Relaxed structures: B2NP

One point defect at a time was put into B2NP: P-on-N antisite; B-on-P antisite. The perfect cell has 64 atoms. Its lattice was held, and the atoms relaxed.

B2NP (P-4m2), relaxed in HSE06:
{"group": "P-4m2", "cell": {"a": 2.89, "c": 8.151}, "sites": [["B", "1a", 0, 0, 0], ["B", "1d", 0, 0, 0.5], ["B", "2f", 0.5, 0.5, 0.2068], ["N", "2g", 0, 0.5, 0.8979], ["P", "2g", 0, 0.5, 0.3557]]}

B2NP (P-4m2), relaxed in r2SCAN+D4:
{"group": "P-4m2", "cell": {"a": 2.896, "c": 8.149}, "sites": [["B", "1a", 0, 0, 0], ["B", "1d", 0, 0, 0.5], ["B", "2f", 0.5, 0.5, 0.208], ["N", "2g", 0, 0.5, 0.8978], ["P", "2g", 0, 0.5, 0.356]]}

A neutral P-on-N antisite in B2NP (P-4m2), 64-atom cell, relaxed in HSE06:
{"group": "Fmm2", "cell": {"a": 11.559, "b": 11.559, "c": 16.301}, "sites": [["B", "8c", 0, 0.1222, 0.4778], ["B", "8c", 0, 0.1249, 0.7711], ["B", "8c", 0, 0.1253, 0.2713], ["B", "8c", 0, 0.1469, 0.9861], ["B", "8d", 0.1227, 0, 0.375], ["B", "8d", 0.1235, 0, 0.1237], ["B", "8d", 0.1254, 0, 0.6251], ["B", "8d", 0.1404, 0, 0.8707], ["B", "16e", 0.1263, 0.2486, 0.3742], ["B", "16e", 0.1265, 0.2476, 0.6267], ["B", "16e", 0.247, 0.1256, 0.2704], ["B", "16e", 0.2497, 0.1256, 0.4783], ["N", "4a", 0, 0, 0.4259], ["N", "8b", 0.25, 0.25, 0.4259], ["N", "8c", 0, 0.2438, 0.4262], ["N", "8d", 0.2441, 0, 0.4251], ["N", "16e", 0.1241, 0.1246, 0.3234], ["N", "16e", 0.1292, 0.1271, 0.8218], ["P", "4a", 0, 0, 0.1969], ["P", "4a", 0, 0, 0.6972], ["P", "4a", 0, 0, 0.9319], ["P", "8b", 0.25, 0.25, 0.1978], ["P", "8c", 0, 0.2496, 0.6971], ["P", "8d", 0.2486, 0, 0.1961], ["P", "16e", 0.1249, 0.1246, 0.5529], ["P", "16e", 0.1266, 0.1289, 0.0548]]}

A neutral P-on-N antisite in B2NP (P-4m2), 64-atom cell, relaxed in PBEsol:
{"group": "Fmm2", "cell": {"a": 11.565, "b": 11.565, "c": 16.317}, "sites": [["B", "8c", 0, 0.1221, 0.4776], ["B", "8c", 0, 0.1249, 0.7715], ["B", "8c", 0, 0.1253, 0.2715], ["B", "8c", 0, 0.1473, 0.9859], ["B", "8d", 0.1226, 0, 0.375], ["B", "8d", 0.1235, 0, 0.1236], ["B", "8d", 0.1253, 0, 0.6251], ["B", "8d", 0.1404, 0, 0.8707], ["B", "16e", 0.1262, 0.2486, 0.3742], ["B", "16e", 0.1265, 0.2476, 0.6267], ["B", "16e", 0.247, 0.1256, 0.2707], ["B", "16e", 0.2497, 0.1256, 0.4781], ["N", "4a", 0, 0, 0.4258], ["N", "8b", 0.25, 0.25, 0.4257], ["N", "8c", 0, 0.2437, 0.426], ["N", "8d", 0.244, 0, 0.425], ["N", "16e", 0.1241, 0.1246, 0.3235], ["N", "16e", 0.1291, 0.1272, 0.822], ["P", "4a", 0, 0, 0.197], ["P", "4a", 0, 0, 0.6973], ["P", "4a", 0, 0, 0.9321], ["P", "8b", 0.25, 0.25, 0.1979], ["P", "8c", 0, 0.2496, 0.6972], ["P", "8d", 0.2486, 0, 0.1961], ["P", "16e", 0.1248, 0.1246, 0.5528], ["P", "16e", 0.1268, 0.1289, 0.0546]]}

A neutral P-on-N antisite in B2NP (P-4m2), 64-atom cell, relaxed in r2SCAN:
{"group": "Fmm2", "cell": {"a": 11.617, "b": 11.617, "c": 16.338}, "sites": [["B", "8c", 0, 0.1224, 0.4784], ["B", "8c", 0, 0.1251, 0.7704], ["B", "8c", 0, 0.1253, 0.2708], ["B", "8c", 0, 0.146, 0.9863], ["B", "8d", 0.1228, 0, 0.3751], ["B", "8d", 0.1236, 0, 0.1238], ["B", "8d", 0.1254, 0, 0.6251], ["B", "8d", 0.1402, 0, 0.8709], ["B", "16e", 0.1264, 0.2486, 0.3742], ["B", "16e", 0.1265, 0.2477, 0.6266], ["B", "16e", 0.2471, 0.1257, 0.2698], ["B", "16e", 0.2497, 0.1258, 0.4791], ["N", "4a", 0, 0, 0.426], ["N", "8b", 0.25, 0.25, 0.426], ["N", "8c", 0, 0.2442, 0.4264], ["N", "8d", 0.2442, 0, 0.4251], ["N", "16e", 0.1241, 0.1247, 0.3234], ["N", "16e", 0.1293, 0.1274, 0.8217], ["P", "4a", 0, 0, 0.1968], ["P", "4a", 0, 0, 0.6971], ["P", "4a", 0, 0, 0.9316], ["P", "8b", 0.25, 0.25, 0.1975], ["P", "8c", 0, 0.2497, 0.697], ["P", "8d", 0.2486, 0, 0.196], ["P", "16e", 0.1248, 0.1246, 0.5531], ["P", "16e", 0.1265, 0.1288, 0.0549]]}

A neutral P-on-N antisite in B2NP (P-4m2), 64-atom cell, relaxed in r2SCAN+D4:
{"group": "Fmm2", "cell": {"a": 11.585, "b": 11.585, "c": 16.297}, "sites": [["B", "8c", 0, 0.1224, 0.4784], ["B", "8c", 0, 0.125, 0.7704], ["B", "8c", 0, 0.1253, 0.2708], ["B", "8c", 0, 0.1461, 0.9863], ["B", "8d", 0.1228, 0, 0.3751], ["B", "8d", 0.1236, 0, 0.1237], ["B", "8d", 0.1254, 0, 0.6251], ["B", "8d", 0.1402, 0, 0.8709], ["B", "16e", 0.1263, 0.2486, 0.3742], ["B", "16e", 0.1265, 0.2477, 0.6266], ["B", "16e", 0.2471, 0.1257, 0.2698], ["B", "16e", 0.2497, 0.1257, 0.479], ["N", "4a", 0, 0, 0.426], ["N", "8b", 0.25, 0.25, 0.4259], ["N", "8c", 0, 0.2441, 0.4263], ["N", "8d", 0.2442, 0, 0.4251], ["N", "16e", 0.1241, 0.1247, 0.3234], ["N", "16e", 0.1292, 0.1273, 0.8217], ["P", "4a", 0, 0, 0.1968], ["P", "4a", 0, 0, 0.697], ["P", "4a", 0, 0, 0.9318], ["P", "8b", 0.25, 0.25, 0.1975], ["P", "8c", 0, 0.2497, 0.6969], ["P", "8d", 0.2486, 0, 0.196], ["P", "16e", 0.1249, 0.1246, 0.5531], ["P", "16e", 0.1265, 0.1288, 0.0549]]}

A neutral B-on-P antisite in B2NP (P-4m2), 64-atom cell, relaxed in HSE06:
{"group": "Fmm2", "cell": {"a": 11.559, "b": 11.559, "c": 16.301}, "sites": [["B", "4a", 0, 0, 0.3145], ["B", "8c", 0, 0.1181, 0.3719], ["B", "8c", 0, 0.1237, 0.6249], ["B", "8c", 0, 0.1264, 0.875], ["B", "8c", 0, 0.1268, 0.1236], ["B", "8d", 0.1054, 0, 0.2259], ["B", "8d", 0.1249, 0, 0.0208], ["B", "8d", 0.1255, 0, 0.5213], ["B", "8d", 0.1301, 0, 0.7285], ["B", "16e", 0.124, 0.2499, 0.7287], ["B", "16e", 0.125, 0.2496, 0.5215], ["B", "16e", 0.248, 0.1258, 0.3751], ["B", "16e", 0.2495, 0.1242, 0.1249], ["N", "4a", 0, 0, 0.0722], ["N", "4a", 0, 0, 0.5742], ["N", "8b", 0.25, 0.25, 0.0745], ["N", "8c", 0, 0.2494, 0.5738], ["N", "8d", 0.2495, 0, 0.0738], ["N", "16e", 0.1213, 0.1239, 0.1759], ["N", "16e", 0.1261, 0.1241, 0.6765], ["P", "4a", 0, 0, 0.8043], ["P", "8b", 0.25, 0.25, 0.302], ["P", "8c", 0, 0.2473, 0.3036], ["P", "8d", 0.2368, 0, 0.305], ["P", "16e", 0.1227, 0.1252, 0.447], ["P", "16e", 0.1258, 0.1252, 0.9467]]}

A neutral B-on-P antisite in B2NP (P-4m2), 64-atom cell, relaxed in PBEsol:
{"group": "Fmm2", "cell": {"a": 11.565, "b": 11.565, "c": 16.317}, "sites": [["B", "4a", 0, 0, 0.3112], ["B", "8c", 0, 0.1167, 0.3711], ["B", "8c", 0, 0.1238, 0.625], ["B", "8c", 0, 0.1264, 0.124], ["B", "8c", 0, 0.1266, 0.875], ["B", "8d", 0.107, 0, 0.2273], ["B", "8d", 0.125, 0, 0.0213], ["B", "8d", 0.1256, 0, 0.5216], ["B", "8d", 0.1293, 0, 0.7282], ["B", "16e", 0.124, 0.2499, 0.2284], ["B", "16e", 0.1249, 0.2494, 0.5219], ["B", "16e", 0.2483, 0.1258, 0.3749], ["B", "16e", 0.2491, 0.1243, 0.1251], ["N", "4a", 0, 0, 0.0726], ["N", "4a", 0, 0, 0.5742], ["N", "8b", 0.25, 0.25, 0.0746], ["N", "8c", 0, 0.2493, 0.574], ["N", "8d", 0.2494, 0, 0.074], ["N", "16e", 0.1219, 0.1242, 0.176], ["N", "16e", 0.1259, 0.1241, 0.6764], ["P", "4a", 0, 0, 0.8044], ["P", "8b", 0.25, 0.25, 0.3018], ["P", "8c", 0, 0.2468, 0.3035], ["P", "8d", 0.2387, 0, 0.3046], ["P", "16e", 0.1226, 0.125, 0.4467], ["P", "16e", 0.1258, 0.1254, 0.9469]]}

A neutral B-on-P antisite in B2NP (P-4m2), 64-atom cell, relaxed in r2SCAN:
{"group": "Fmm2", "cell": {"a": 11.617, "b": 11.617, "c": 16.338}, "sites": [["B", "4a", 0, 0, 0.3135], ["B", "8c", 0, 0.1176, 0.3715], ["B", "8c", 0, 0.1237, 0.6249], ["B", "8c", 0, 0.1265, 0.8749], ["B", "8c", 0, 0.1266, 0.1239], ["B", "8d", 0.107, 0, 0.2271], ["B", "8d", 0.1248, 0, 0.0202], ["B", "8d", 0.1256, 0, 0.5206], ["B", "8d", 0.1295, 0, 0.7288], ["B", "16e", 0.124, 0.25, 0.2294], ["B", "16e", 0.1249, 0.2495, 0.5209], ["B", "16e", 0.2482, 0.1258, 0.3751], ["B", "16e", 0.2495, 0.1242, 0.1249], ["N", "4a", 0, 0, 0.0722], ["N", "4a", 0, 0, 0.5741], ["N", "8b", 0.25, 0.25, 0.0744], ["N", "8c", 0, 0.2494, 0.5739], ["N", "8d", 0.2495, 0, 0.0737], ["N", "16e", 0.1215, 0.1238, 0.1761], ["N", "16e", 0.1261, 0.1239, 0.6765], ["P", "4a", 0, 0, 0.8046], ["P", "8b", 0.25, 0.25, 0.3022], ["P", "8c", 0, 0.2472, 0.3037], ["P", "8d", 0.2383, 0, 0.3052], ["P", "16e", 0.1227, 0.1251, 0.4468], ["P", "16e", 0.1257, 0.1253, 0.9467]]}

A neutral B-on-P antisite in B2NP (P-4m2), 64-atom cell, relaxed in r2SCAN+D4:
{"group": "Fmm2", "cell": {"a": 11.585, "b": 11.585, "c": 16.297}, "sites": [["B", "4a", 0, 0, 0.3134], ["B", "8c", 0, 0.1176, 0.3714], ["B", "8c", 0, 0.1237, 0.6249], ["B", "8c", 0, 0.1265, 0.8749], ["B", "8c", 0, 0.1266, 0.1238], ["B", "8d", 0.1069, 0, 0.2272], ["B", "8d", 0.1248, 0, 0.0203], ["B", "8d", 0.1256, 0, 0.5207], ["B", "8d", 0.1296, 0, 0.7288], ["B", "16e", 0.124, 0.25, 0.2293], ["B", "16e", 0.1249, 0.2495, 0.521], ["B", "16e", 0.2482, 0.1258, 0.3751], ["B", "16e", 0.2494, 0.1242, 0.1249], ["N", "4a", 0, 0, 0.0722], ["N", "4a", 0, 0, 0.5741], ["N", "8b", 0.25, 0.25, 0.0744], ["N", "8c", 0, 0.2494, 0.5739], ["N", "8d", 0.2495, 0, 0.0737], ["N", "16e", 0.1216, 0.1238, 0.1761], ["N", "16e", 0.1261, 0.124, 0.6765], ["P", "4a", 0, 0, 0.8046], ["P", "8b", 0.25, 0.25, 0.3022], ["P", "8c", 0, 0.2471, 0.3038], ["P", "8d", 0.2383, 0, 0.3051], ["P", "16e", 0.1226, 0.1251, 0.4467], ["P", "16e", 0.1257, 0.1253, 0.9467]]}
